Relaxed structures: ZnS

In ZnS, every S atom was replaced by O, Se or Te. Each began in the structure of ZnS, and the atoms and the lattice relaxed within its symmetry.

ZnS (P63mc), relaxed in revPBE+D3 (GPAW):
{"group": "P6_3mc", "cell": {"a": 3.785, "c": 6.204}, "sites": [["S", "2b", "1/3", "2/3", 0.3747], ["Zn", "2b", "1/3", "2/3", 0.0003]]}

ZnS (P63mc), relaxed in revPBE+D3(BJ) (CP2K):
{"group": "P6_3mc", "cell": {"a": 3.774, "c": 6.21}, "sites": [["S", "2b", "1/3", "2/3", 0.3742], ["Zn", "2b", "1/3", "2/3", 0.0008]]}

ZnO (P63mc), relaxed in PBE (VASP):
{"group": "P6_3mc", "cell": {"a": 3.287, "c": 5.305}, "sites": [["O", "2b", "1/3", "2/3", 0.3771], ["Zn", "2b", "1/3", "2/3", 0.9979]]}

ZnO (P63mc), relaxed in revPBE+D3(BJ) (CP2K):
{"group": "P6_3mc", "cell": {"a": 3.256, "c": 5.279}, "sites": [["O", "2b", "1/3", "2/3", 0.376], ["Zn", "2b", "1/3", "2/3", 0.999]]}

ZnSe (P63mc), relaxed in revPBE+D3(BJ) (CP2K):
{"group": "P6_3mc", "cell": {"a": 3.971, "c": 6.539}, "sites": [["Se", "2b", "1/3", "2/3", 0.3742], ["Zn", "2b", "1/3", "2/3", 0.0008]]}

ZnTe (P63mc), relaxed in revPBE+D3 (GPAW):
{"group": "P6_3mc", "cell": {"a": 4.295, "c": 7.046}, "sites": [["Te", "2b", "1/3", "2/3", 0.3747], ["Zn", "2b", "1/3", "2/3", 0.0003]]}

ZnTe (P63mc), relaxed in revPBE+D3(BJ) (CP2K):
{"group": "P6_3mc", "cell": {"a": 4.27, "c": 7.04}, "sites": [["Te", "2b", "1/3", "2/3", 0.3741], ["Zn", "2b", "1/3", "2/3", 0.0009]]}

ZnSe (P63mc), held on the lattice of ZnS, relaxed in PBE (VASP):
{"group": "P6_3mc", "cell": {"a": 3.848, "c": 6.31}, "sites": [["Se", "2b", "1/3", "2/3", 0.3744], ["Zn", "2b", "1/3", "2/3", 0.0006]]}

ZnSe (P63mc), held on the lattice of ZnS, relaxed in r2SCAN (GPAW):
{"group": "P6_3mc", "cell": {"a": 3.799, "c": 6.234}, "sites": [["Se", "2b", "1/3", "2/3", 0.3743], ["Zn", "2b", "1/3", "2/3", 0.0007]]}

ZnSe (P63mc), held on the lattice of ZnS, relaxed in revPBE+D3(BJ) (CP2K):
{"group": "P6_3mc", "cell": {"a": 3.775, "c": 6.21}, "sites": [["Se", "2b", "1/3", "2/3", 0.3739], ["Zn", "2b", "1/3", "2/3", 0.0011]]}
